Relaxed structures: Al4AsSb3

One point defect at a time was put into Al4AsSb3: As-on-Al antisite (site 2 of 2); As vacancy; Sb vacancy (site 3 of 3). The perfect cell has 32 atoms. Its lattice was held, and the atoms relaxed.

Al4AsSb3 (I-42m), relaxed in r2SCAN:
{"group": "I-42m", "cell": {"a": 6.053, "c": 24.178}, "sites": [["Al", "8i", 0.2335, 0.2335, 0.8149], ["Al", "8i", 0.2424, 0.7576, 0.935], ["As", "4e", 0, 0, 0.1232], ["Sb", "4c", 0, 0.5, 0], ["Sb", "4d", 0, 0.5, 0.25], ["Sb", "4e", 0, 0, 0.3729]]}

Al4AsSb3 (I-42m), relaxed in PBEsol:
{"group": "I-42m", "cell": {"a": 6.037, "c": 24.103}, "sites": [["Al", "8i", 0.2327, 0.2327, 0.8149], ["Al", "8i", 0.243, 0.243, 0.065], ["As", "4e", 0, 0, 0.1229], ["Sb", "4c", 0, 0.5, 0], ["Sb", "4d", 0, 0.5, 0.25], ["Sb", "4e", 0, 0, 0.3725]]}

Al4AsSb3 (I-42m), relaxed in r2SCAN+rVV10:
{"group": "I-42m", "cell": {"a": 6.035, "c": 24.105}, "sites": [["Al", "8i", 0.2331, 0.2331, 0.8149], ["Al", "8i", 0.2426, 0.2426, 0.065], ["As", "4e", 0, 0, 0.1231], ["Sb", "4c", 0, 0.5, 0], ["Sb", "4d", 0, 0.5, 0.25], ["Sb", "4e", 0, 0, 0.3728]]}

A neutral As-on-Al antisite (site 2 of 2) in Al4AsSb3 (I-42m), 32-atom cell, relaxed in r2SCAN:
32
Lattice="6.053 6.053 0 6.053 -6.053 0 -3.0265 -3.0265 -12.089" pbc="T T T"
Sb 6.045 -3.042 -12.069
Sb 3.011 -0.008 -12.069
Al 4.529 -4.624 -10.564
Al 1.429 -1.524 -10.564
Al 7.505 -1.484 -10.504
Al 4.569 1.452 -10.504
As -0.154 -0.154 -9.276
As 6.066 0.013 -9.108
Sb 3.029 -3.024 -9.037
Sb 3.047 3.047 -8.994
Al 1.428 -4.625 -7.614
Al -1.414 -1.414 -7.611
Al 4.65 -1.403 -7.642
As 1.383 1.383 -7.588
Sb 3.051 -6.03 -6.052
Sb 0.023 -3.002 -6.052
Sb 6.065 -2.912 -5.97
Sb 3.141 0.012 -5.97
Al 4.462 -4.429 -4.484
Al 1.624 -1.591 -4.484
Al 7.714 -1.546 -4.427
Al 4.507 1.661 -4.427
Sb 0.008 0.008 -3.078
As 3.01 -3.043 -3.01
Sb 6.071 0.018 -3.016
As 3.044 3.044 -2.96
Al 4.464 -1.589 -1.613
Al 1.562 1.562 -1.573
Al 4.509 4.509 -1.555
Al 7.627 1.574 -1.534
Sb 6.001 -3.052 -0.037
Sb 3.001 -0.052 -0.037

A neutral As-on-Al antisite (site 2 of 2) in Al4AsSb3 (I-42m), 32-atom cell, relaxed in PBEsol:
32
Lattice="6.0372 6.0372 0 6.0372 -6.0372 0 -3.0186 -3.0186 -12.0515" pbc="T T T"
Sb 6.031 -3.033 -12.032
Sb 3.004 -0.006 -12.032
Al 4.517 -4.603 -10.528
Al 1.434 -1.52 -10.528
Al 7.492 -1.483 -10.472
Al 4.555 1.455 -10.472
As -0.133 -0.133 -9.228
As 6.05 0.013 -9.091
Sb 3.02 -3.017 -8.998
Sb 3.042 3.042 -8.961
Al 1.417 -4.62 -7.592
Al -1.406 -1.406 -7.578
Al 4.641 -1.396 -7.621
As 1.372 1.372 -7.577
Sb 3.038 -6.015 -6.031
Sb 0.022 -2.999 -6.031
Sb 6.045 -2.911 -5.959
Sb 3.126 0.008 -5.959
Al 4.445 -4.413 -4.47
Al 1.624 -1.593 -4.47
Al 7.693 -1.551 -4.416
Al 4.486 1.656 -4.416
Sb 0.007 0.007 -3.079
As 3 -3.037 -2.991
Sb 6.052 0.015 -3.018
As 3.035 3.035 -2.944
Al 4.456 -1.581 -1.608
Al 1.555 1.555 -1.569
Al 4.501 4.501 -1.553
Al 7.602 1.565 -1.529
Sb 5.99 -3.043 -0.035
Sb 2.994 -0.047 -0.035

A neutral As-on-Al antisite (site 2 of 2) in Al4AsSb3 (I-42m), 32-atom cell, relaxed in r2SCAN+rVV10:
32
Lattice="6.0351 6.0351 0 6.0351 -6.0351 0 -3.0176 -3.0176 -12.0525" pbc="T T T"
Sb 6.027 -3.033 -12.033
Sb 3.003 -0.008 -12.033
Al 4.513 -4.607 -10.534
Al 1.428 -1.522 -10.534
Al 7.483 -1.482 -10.469
Al 4.553 1.448 -10.469
As -0.158 -0.158 -9.255
As 6.049 0.014 -9.084
Sb 3.021 -3.014 -9.004
Sb 3.031 3.031 -8.958
Al 1.421 -4.614 -7.592
Al -1.41 -1.41 -7.587
Al 4.64 -1.395 -7.62
As 1.369 1.369 -7.565
Sb 3.043 -6.01 -6.034
Sb 0.025 -2.992 -6.034
Sb 6.051 -2.9 -5.953
Sb 3.135 0.016 -5.953
Al 4.45 -4.412 -4.472
Al 1.623 -1.585 -4.472
Al 7.696 -1.541 -4.411
Al 4.494 1.661 -4.411
Sb 0.009 0.009 -3.073
As 3 -3.035 -3.002
Sb 6.052 0.017 -3.009
As 3.036 3.036 -2.946
Al 4.449 -1.586 -1.61
Al 1.558 1.558 -1.567
Al 4.499 4.499 -1.551
Al 7.605 1.57 -1.531
Sb 5.981 -3.044 -0.036
Sb 2.991 -0.054 -0.036

A neutral As vacancy in Al4AsSb3 (I-42m), 32-atom cell, spin-polarized, relaxed in r2SCAN:
31
Lattice="6.053 6.053 0 6.053 -6.053 0 -3.0265 -3.0265 -12.089" pbc="T T T"
Sb 3.066 -6.094 -12.022
Sb -0.06 -2.968 -12.022
Al 4.637 -4.48 -10.559
Al 1.554 -1.398 -10.559
Al 7.435 -1.505 -10.507
Al 4.53 1.4 -10.507
As 6.076 -6.011 -9.141
As 5.993 -0.041 -9.065
Sb 9.005 -3.083 -8.989
Sb 2.997 -3.037 -9.013
Al 4.621 -7.466 -7.675
Al 1.369 -4.666 -7.607
Al 7.394 -4.693 -7.476
Al 4.578 -1.456 -7.532
Sb 9.03 -0.061 -6.057
Sb 5.974 2.996 -6.057
Sb 5.865 -3.135 -5.896
Sb 2.9 -0.17 -5.896
Al 7.606 -1.695 -4.5
Al 4.34 1.571 -4.5
Al 4.154 -4.518 -4.237
Al 1.517 -1.881 -4.237
Sb 6.169 0.135 -3.152
Sb 5.999 -6.089 -3.06
As 9.072 -3.015 -2.969
Al 7.983 1.949 -2.215
Al 7.592 -4.496 -1.633
Al 10.538 -1.55 -1.499
Al 4.97 -1.064 -1.162
Sb 9.001 0.168 -0.179
Sb 6.203 2.967 -0.179

A neutral As vacancy in Al4AsSb3 (I-42m), 32-atom cell, spin-polarized, relaxed in PBEsol:
31
Lattice="6.0372 6.0372 0 6.0372 -6.0372 0 -3.0186 -3.0186 -12.0515" pbc="T T T"
Sb 3.057 -6.093 -11.983
Sb -0.074 -2.962 -11.983
Al 4.62 -4.461 -10.539
Al 7.407 -1.514 -10.473
Al 1.557 -1.399 -10.539
Al 4.505 1.389 -10.473
As 6.071 -5.985 -9.129
Sb 2.988 -3.031 -8.981
As 5.974 -0.044 -9.038
Sb 8.977 -3.079 -8.943
Al 4.621 -7.435 -7.66
Al 1.361 -4.658 -7.581
Al 4.568 -1.451 -7.503
Al 7.368 -4.688 -7.434
Sb 9.011 -0.059 -6.036
Sb 5.96 2.993 -6.036
Sb 5.831 -3.136 -5.861
Sb 2.883 -0.188 -5.861
Al 7.587 -1.697 -4.487
Al 4.321 1.568 -4.487
Al 4.105 -4.484 -4.2
Al 1.535 -1.914 -4.2
Sb 6.175 0.156 -3.15
Sb 5.979 -6.077 -3.084
As 9.055 -3.001 -2.951
Al 7.988 1.97 -2.229
Al 7.564 -4.492 -1.645
Al 10.519 -1.537 -1.489
Al 4.981 -1.038 -1.142
Sb 8.959 0.185 -0.201
Sb 6.203 2.94 -0.201

A neutral As vacancy in Al4AsSb3 (I-42m), 32-atom cell, spin-polarized, relaxed in r2SCAN+rVV10:
31
Lattice="6.0351 6.0351 0 6.0351 -6.0351 0 -3.0176 -3.0176 -12.0525" pbc="T T T"
Sb 3.052 -6.083 -11.988
Sb -0.066 -2.965 -11.988
Al 4.619 -4.466 -10.533
Al 7.411 -1.505 -10.472
Al 1.551 -1.398 -10.533
Al 4.512 1.394 -10.472
As 6.061 -5.991 -9.123
Sb 8.977 -3.074 -8.951
Sb 2.988 -3.029 -8.985
As 5.975 -0.041 -9.037
Al 4.614 -7.438 -7.654
Al 1.364 -4.653 -7.583
Al 4.567 -1.45 -7.509
Al 7.368 -4.683 -7.449
Sb 9.009 -0.056 -6.037
Sb 5.961 2.992 -6.037
Sb 5.844 -3.125 -5.874
Sb 2.891 -0.173 -5.874
Al 7.587 -1.69 -4.487
Al 4.327 1.57 -4.487
Al 4.132 -4.489 -4.214
Al 1.528 -1.885 -4.214
Sb 5.98 -6.072 -3.062
Sb 6.156 0.139 -3.144
As 9.047 -3.005 -2.957
Al 7.969 1.952 -2.207
Al 7.565 -4.487 -1.633
Al 10.508 -1.544 -1.495
Al 4.944 -1.073 -1.172
Sb 8.971 0.171 -0.182
Sb 6.187 2.955 -0.182

A neutral Sb vacancy (site 3 of 3) in Al4AsSb3 (I-42m), 32-atom cell, spin-polarized, relaxed in r2SCAN:
31
Lattice="6.053 6.053 0 6.053 -6.053 0 -3.0265 -3.0265 -12.089" pbc="T T T"
Sb 6.011 -3.075 -12.057
Sb 2.959 -0.061 -12.028
Al 4.59 1.47 -10.55
Al 4.536 -4.634 -10.455
Al 7.483 -1.491 -10.526
Al 1.363 -1.549 -10.389
As 6.015 -0.038 -9.104
As 5.866 -6.159 -8.959
Sb 9.028 -3.062 -9.014
Sb 2.909 -3.205 -8.889
Al 4.541 -1.464 -7.669
Al 1.351 1.339 -7.639
Al 4.34 -7.511 -7.323
Al 1.409 -4.961 -7.345
Sb 6.144 -2.922 -6.121
Sb 3.038 0.024 -6.047
Sb 6.042 2.975 -6.034
Al 8.025 -1.173 -5.147
Al 1.618 -1.615 -4.536
Al 4.453 1.631 -4.417
Al 4.773 -4.123 -4.207
As 9.035 -2.857 -3.172
Sb 6.211 -0.021 -3.249
Sb 0.008 -0.044 -3.044
As 3.009 -2.989 -2.949
Al 7.65 -4.37 -1.673
Al 10.485 -1.613 -1.565
Al 4.603 -1.5 -1.632
Al 7.578 1.516 -1.551
Sb 3.024 0.031 -0.085
Sb 6.039 -3.042 -0.013

A neutral Sb vacancy (site 3 of 3) in Al4AsSb3 (I-42m), 32-atom cell, spin-polarized, relaxed in PBEsol:
31
Lattice="6.0372 6.0372 0 6.0372 -6.0372 0 -3.0186 -3.0186 -12.0515" pbc="T T T"
Sb 5.992 -3.07 -12.016
Sb 2.942 -0.067 -11.971
Al 7.465 -1.49 -10.493
Al 4.586 1.478 -10.523
Al 4.517 -4.621 -10.416
Al 1.344 -1.553 -10.334
As 6.009 -0.03 -9.077
Sb 9.002 -3.056 -8.977
As 5.819 -6.157 -8.912
Sb 2.889 -3.211 -8.84
Al 4.531 -1.458 -7.651
Al 1.337 1.326 -7.615
Al 4.285 -7.475 -7.262
Al 1.427 -4.991 -7.291
Sb 6.151 -2.894 -6.1
Sb 3.038 0.031 -6.028
Sb 6.027 2.961 -6.035
Al 8.053 -1.152 -5.165
Al 1.618 -1.619 -4.536
Al 4.448 1.634 -4.397
Al 4.767 -4.103 -4.19
Sb 6.216 -0.034 -3.27
As 9.002 -2.824 -3.186
Sb 0.009 -0.057 -3.041
As 2.99 -2.98 -2.928
Al 7.624 -4.344 -1.691
Al 10.456 -1.614 -1.555
Al 4.602 -1.492 -1.643
Al 7.545 1.505 -1.542
Sb 3.019 0.043 -0.105
Sb 6.022 -3.034 -0.018

A neutral Sb vacancy (site 3 of 3) in Al4AsSb3 (I-42m), 32-atom cell, spin-polarized, relaxed in r2SCAN+rVV10:
31
Lattice="6.0351 6.0351 0 6.0351 -6.0351 0 -3.0176 -3.0176 -12.0525" pbc="T T T"
Sb 5.993 -3.067 -12.017
Sb 2.948 -0.063 -11.981
Al 7.463 -1.487 -10.493
Al 4.581 1.471 -10.518
Al 4.522 -4.621 -10.422
Al 1.354 -1.55 -10.35
As 6.004 -0.033 -9.076
Sb 9.006 -3.049 -8.982
As 5.844 -6.142 -8.928
Sb 2.898 -3.202 -8.855
Al 4.529 -1.458 -7.649
Al 1.348 1.335 -7.617
Al 4.322 -7.475 -7.288
Al 1.414 -4.961 -7.307
Sb 6.13 -2.91 -6.102
Sb 3.031 0.024 -6.028
Sb 6.024 2.965 -6.022
Al 8.008 -1.154 -5.138
Al 1.614 -1.616 -4.525
Al 4.439 1.63 -4.402
Al 4.748 -4.125 -4.208
As 9.004 -2.839 -3.17
Sb 6.196 -0.022 -3.244
Sb 0.006 -0.05 -3.038
As 2.997 -2.986 -2.94
Al 7.624 -4.351 -1.678
Al 10.453 -1.611 -1.557
Al 4.592 -1.497 -1.634
Al 7.553 1.512 -1.542
Sb 3.016 0.034 -0.096
Sb 6.021 -3.034 -0.015
